Relaxed structures: InGaP2

Films of InGaP2 with (11-20) faces were cut to different thicknesses. Each has the bulk's composition, and bare surfaces. The in-plane lattice was held at the bulk's, and all atoms relaxed.

The (11-20) surface of InGaP2 (P3m1), 4.0 Å film, relaxed in PBE (Quantum ESPRESSO):
8
Lattice="6.6749 0 0 0 6.998 0 0 0 15.0209" pbc="T T F"
P 4.388 5.757 6.192
P 0.837 3.569 6.444
Ga 6.503 5.553 7.147
In 3.224 3.782 7.223
In 3.224 0.283 7.798
Ga 6.503 2.054 7.874
P 0.837 0.07 8.577
P 4.388 2.258 8.829

The (11-20) surface of InGaP2 (P3m1), 6.1 Å film, relaxed in PBE (Quantum ESPRESSO):
12
Lattice="6.6749 0 0 0 6.998 0 0 0 17.0419" pbc="T T F"
P 4.326 6.003 6.223
P 0.726 3.378 6.395
In 3.183 3.83 6.766
Ga 6.478 5.468 6.929
P 4.345 2.342 8.521
Ga 0.109 2.382 8.521
In 3.475 6.918 8.521
P 0.824 6.985 8.521
Ga 6.478 5.468 10.113
In 3.183 3.83 10.276
P 0.726 3.378 10.647
P 4.326 6.003 10.819

The (11-20) surface of InGaP2 (P3m1), 8.1 Å film, relaxed in PBE (Quantum ESPRESSO):
16
Lattice="6.6749 0 0 0 6.998 0 0 0 19.0628" pbc="T T F"
P 4.322 5.951 6.165
P 0.721 3.419 6.461
In 3.166 3.846 6.891
Ga 6.431 5.478 7.026
In 3.404 6.96 8.344
Ga 0.064 2.342 8.489
P 0.798 6.994 8.535
P 4.323 2.332 8.558
P 0.798 3.495 10.528
P 4.323 5.831 10.505
Ga 0.064 5.841 10.574
In 3.404 3.461 10.719
Ga 6.431 1.979 12.037
In 3.166 0.347 12.172
P 0.721 6.918 12.602
P 4.322 2.452 12.898
